Relaxed structures: MnSi

Biaxial strain was applied to MnSi in the (001) plane. Positive strain is tensile. The atoms and the rest of the lattice relaxed, so that the only stress is the imposed one.

MnSi (P213), -0.5% biaxial strain in the (001) plane, spin-polarized, relaxed in PBEsol (Quantum ESPRESSO):
{"group": "P2_12_12_1", "cell": {"a": 4.448, "b": 4.448, "c": 4.485}, "sites": [["Mn", "4a", 0.1371, 0.8622, 0.363], ["Si", "4a", 0.1541, 0.6549, 0.8454]]}

MnSi (P213), +0.5% biaxial strain in the (001) plane, spin-polarized, relaxed in PBEsol (Quantum ESPRESSO):
{"group": "P2_12_12_1", "cell": {"a": 4.459, "b": 4.493, "c": 4.493}, "sites": [["Mn", "4a", 0.1371, 0.863, 0.3635], ["Si", "4a", 0.1547, 0.6551, 0.8456]]}

MnSi (P213), +1% biaxial strain in the (001) plane, spin-polarized, relaxed in PBEsol (Quantum ESPRESSO):
{"group": "P2_12_12_1", "cell": {"a": 4.447, "b": 4.515, "c": 4.515}, "sites": [["Mn", "4a", 0.1372, 0.863, 0.3641], ["Si", "4a", 0.1548, 0.6555, 0.8458]]}

MnSi (P213), +1% biaxial strain in the (001) plane, other dimensions held, spin-polarized, relaxed in PBEsol (Quantum ESPRESSO):
{"group": "P2_12_12_1", "cell": {"a": 4.471, "b": 4.515, "c": 4.515}, "sites": [["Mn", "4a", 0.1368, 0.8633, 0.364], ["Si", "4a", 0.1548, 0.6553, 0.8455]]}
